Relaxed structures: Ti3Nb2Al2

One point defect at a time was put into Ti3Nb2Al2: Nb-on-Ti antisite (next to 6 Al, 2 Nb and 6 Ti); Al-on-Ti antisite (next to 4 Al, 6 Nb and 4 Ti); Nb vacancy. The perfect cell has 28 atoms. Its lattice was held, and the atoms relaxed.

Ti3Nb2Al2 (R-3m), relaxed in PBEsol:
{"group": "R-3m", "cell": {"a": 4.481, "c": 19.992}, "sites": [["Al", "6c", 0, 0, 0.279], ["Nb", "6c", 0, 0, 0.1388], ["Ti", "3a", 0, 0, 0], ["Ti", "6c", 0, 0, 0.4245]]}

A neutral Nb-on-Ti antisite (next to 6 Al, 2 Nb and 6 Ti) in Ti3Nb2Al2 (R-3m), 28-atom cell, relaxed in r2SCAN:
{"group": "R-3m", "cell": {"a": 9.04, "c": 20.122}, "sites": [["Al", "6c", 0, 0, 0.2783], ["Al", "18h", 0.0015, 0.5008, 0.2777], ["Nb", "3a", 0, 0, 0], ["Nb", "6c", 0, 0, 0.1394], ["Nb", "18h", 0.0001, 0.5001, 0.1386], ["Ti", "6c", 0, 0, 0.4238], ["Ti", "9e", 0, 0.5, 0], ["Ti", "18h", 0, 0.5, 0.5762]]}

A neutral Nb-on-Ti antisite (next to 6 Al, 2 Nb and 6 Ti) in Ti3Nb2Al2 (R-3m), 28-atom cell, relaxed in PBEsol:
{"group": "R-3m", "cell": {"a": 8.963, "c": 19.992}, "sites": [["Al", "6c", 0, 0, 0.2788], ["Al", "18h", 0.0015, 0.5007, 0.2782], ["Nb", "3a", 0, 0, 0], ["Nb", "6c", 0, 0, 0.139], ["Nb", "18h", 0.0001, 0.5, 0.1383], ["Ti", "6c", 0, 0, 0.4244], ["Ti", "9e", 0, 0.5, 0], ["Ti", "18h", 0, 0.5, 0.4245]]}

A neutral Al-on-Ti antisite (next to 4 Al, 6 Nb and 4 Ti) in Ti3Nb2Al2 (R-3m), 28-atom cell, relaxed in r2SCAN:
{"group": "R3m", "cell": {"a": 9.04, "c": 20.122}, "sites": [["Al", "3a", 0, 0, 0.2243], ["Al", "3a", 0, 0, 0.7806], ["Al", "3a", 0, 0, 0.9367], ["Al", "9b", 0.1673, 0.3345, 0.11], ["Al", "9b", 0.1717, 0.3433, 0.554], ["Nb", "3a", 0, 0, 0.3629], ["Nb", "3a", 0, 0, 0.6398], ["Nb", "9b", 0.1678, 0.3357, 0.6938], ["Nb", "9b", 0.1705, 0.3411, 0.9725], ["Ti", "3a", 0, 0, 0.0788], ["Ti", "3a", 0, 0, 0.5014], ["Ti", "9b", 0.167, 0.3339, 0.4068], ["Ti", "9b", 0.1684, 0.3368, 0.2553], ["Ti", "9b", 0.1687, 0.3374, 0.8327]]}

A neutral Al-on-Ti antisite (next to 4 Al, 6 Nb and 4 Ti) in Ti3Nb2Al2 (R-3m), 28-atom cell, relaxed in PBEsol:
{"group": "R3m", "cell": {"a": 8.963, "c": 19.992}, "sites": [["Al", "3a", 0, 0, 0.2232], ["Al", "3a", 0, 0, 0.7796], ["Al", "3a", 0, 0, 0.936], ["Al", "9b", 0.167, 0.3339, 0.1109], ["Al", "9b", 0.1708, 0.3415, 0.5539], ["Nb", "3a", 0, 0, 0.3631], ["Nb", "3a", 0, 0, 0.6388], ["Nb", "9b", 0.1676, 0.3351, 0.6941], ["Nb", "9b", 0.1709, 0.3418, 0.9725], ["Ti", "3a", 0, 0, 0.0781], ["Ti", "3a", 0, 0, 0.5013], ["Ti", "9b", 0.1667, 0.3334, 0.4065], ["Ti", "9b", 0.1678, 0.3357, 0.8328], ["Ti", "9b", 0.1681, 0.3361, 0.256]]}

A neutral Nb vacancy in Ti3Nb2Al2 (R-3m), 28-atom cell, relaxed in r2SCAN:
{"group": "R3m", "cell": {"a": 9.04, "c": 20.122}, "sites": [["Al", "3a", 0, 0, 0.2271], ["Al", "3a", 0, 0, 0.7834], ["Al", "9b", 0.1693, 0.3386, 0.1123], ["Al", "9b", 0.1755, 0.3509, 0.5507], ["Nb", "3a", 0, 0, 0.3652], ["Nb", "9b", 0.0415, 0.5208, 0.3541], ["Nb", "9b", 0.1687, 0.3373, 0.9721], ["Ti", "3a", 0, 0, 0.072], ["Ti", "3a", 0, 0, 0.5063], ["Ti", "3a", 0, 0, 0.9328], ["Ti", "9b", 0.0023, 0.5011, 0.0782], ["Ti", "9b", 0.1723, 0.3447, 0.8307], ["Ti", "9b", 0.1751, 0.3502, 0.2601]]}

A neutral Nb vacancy in Ti3Nb2Al2 (R-3m), 28-atom cell, relaxed in PBEsol:
{"group": "R3m", "cell": {"a": 8.963, "c": 19.992}, "sites": [["Al", "3a", 0, 0, 0.2276], ["Al", "3a", 0, 0, 0.7854], ["Al", "9b", 0.1704, 0.3408, 0.1127], ["Al", "9b", 0.1763, 0.3526, 0.5498], ["Nb", "3a", 0, 0, 0.3658], ["Nb", "9b", 0.045, 0.5225, 0.3533], ["Nb", "9b", 0.1685, 0.337, 0.972], ["Ti", "3a", 0, 0, 0.072], ["Ti", "3a", 0, 0, 0.5079], ["Ti", "3a", 0, 0, 0.935], ["Ti", "9b", 0.0011, 0.5005, 0.0771], ["Ti", "9b", 0.1738, 0.3477, 0.83], ["Ti", "9b", 0.1757, 0.3514, 0.2609]]}
